Ca3SnTi2O9 (Cmmm)

This crystal was derived from Pb3ZrTi2O9 (Cmmm; itself made from PbTiO3 by substitution) by replacing Zr by Sn, then replacing Pb by Ca.

Quantum ESPRESSO relaxed the cell in PBEsol, with GBRV 1.5 ultrasoft PBEsol pseudopotentials, cutoffs of 60 Ry for the orbitals and 480 Ry for the density, and Gaussian smearing of 0.02 eV. That geometry also served for PBE+U (VASP; U = 4.2 eV on Ti d). A copy was also relaxed with local-orbital LDA+U (SIESTA; U = 3.5 eV on Ti 3d).

Computing times, on virtual CPUs of a shared server
Method | k-points | One run
PBEsol (Quantum ESPRESSO) | 5×5×7 | 3.4 min on 8 CPUs
PBE+U (VASP) | 5×5×7 | not given
LDA+U (SIESTA) | 5×5×7 | not given
One run is the wall time to compute the 15-atom cell from scratch, at fixed geometry with those k-points, plus any analysis of its bands, orbitals and charges, which differs between methods.

A machine-learned potential finds that this structure, once disturbed, distorts and gains at least 62 meV per atom.

data_Ca3SnTi2O9
_symmetry_space_group_name_H-M 'Cmmm'
_symmetry_Int_Tables_number 65
_cell_length_a 5.516
_cell_length_b 16.591
_cell_length_c 3.911
_cell_angle_alpha 90
_cell_angle_beta 90
_cell_angle_gamma 90
loop_
_atom_site_label
_atom_site_fract_x
_atom_site_fract_y
_atom_site_fract_z
O1 0.25 0.25 0.5
O2 0 0.3254 0
O3 0.2602 0.0857 0.5
O4 0 0 0
Ti1 0 0.3327 0.5
Sn1 0 0 0.5
Ca1 0 0.1783 0
Ca2 0 0.5 0

Ti has 6 O at 1.89 to 1.96 Å; Sn has 6 O at 1.96 to 2.02 Å.

At 0 K, the machine-learned potential MACE-MPA-0 finds it unstable, with imaginary vibration at the zone centre (down to 152i cm⁻¹).

Property | PBEsol | PBE+U | LDA+U
Band gap (eV) | 2.51 | 3.06 | 2.86
Formation energy (eV/atom) | −2.855 | n/a | n/a
Volume per atom (Å³) | 11.93 | n/a | 11.82
Harmonic-mean electron mass (m_e) | 1.204 | 1.253 | 1.181
Harmonic-mean hole mass (m_e) | 1.20 | 1.15 | 1.17

In PBEsol the gap is indirect; the valence edge is mainly O p; the conduction edge is mainly Ti d.